CuAgIn2S4 (P-4m2)

This crystal was derived from CuInS2 (P-4m2; itself made from CuInSe2 by substitution) by making a 1 + 1 superlattice of Cu and Ag (001) planes (on the ordered crystal's own axes).

Method
PBEsol: plane-wave DFT (Quantum ESPRESSO), gave the structure
MACE-MPA-0+D3(BJ): machine-learned potential, relaxed for itself
r2SCAN+D4: meta-GGA DFT (VASP), at the PBEsol geometry
PBE+D3(BJ): plane-wave DFT (VASP), at the PBEsol geometry

Computing times, on virtual CPUs of a shared Intel Xeon (Granite Rapids) server
Method | k-points | One run
PBEsol (Quantum ESPRESSO) | 7×7×3 | 2.3 min on 4 CPUs
PBE+D3(BJ) (VASP) | 7×7×3 | not given
r2SCAN+D4 (VASP) | 7×7×3 | not given
MACE-MPA-0+D3(BJ) | n/a | under 1 s on 1 CPU
One run is the wall time to compute the 8-atom cell from scratch, at fixed geometry with those k-points, plus any analysis of its bands, orbitals and charges, which differs between methods.

The formation energy's elemental references include the S8 molecule.

Structure
The crystal is tetragonal, P-4m2 (No. 115), with a = 3.945 Å, c = 11.408 Å. Its sites are S 2g (0, 1/2, 0.1342), 2g (1/2, 0, 0.3979); Ag 1a (0, 0, 0); Cu 1d (0, 0, 1/2); In 2f (1/2, 1/2, 0.2649). In has 4 S at 2.47 to 2.49 Å; Cu has 4 S at 2.29 Å; Ag has 4 S at 2.50 Å.

Properties
Band gap (eV): PBEsol gives 0.00, r2SCAN+D4 gives 0.41, PBE+D3(BJ) gives 0.11
Formation energy (eV/atom): PBEsol gives −0.473, MACE-MPA-0+D3(BJ) gives −0.511
Volume per atom (Å³): PBEsol gives 22.20, MACE-MPA-0+D3(BJ) gives 22.67
Bulk modulus (GPa): MACE-MPA-0+D3(BJ) gives 64

It has no band gap in PBEsol.

Stability
At 0 K, MACE-MPA-0+D3(BJ) finds no imaginary vibration in a supercell of 32 atoms.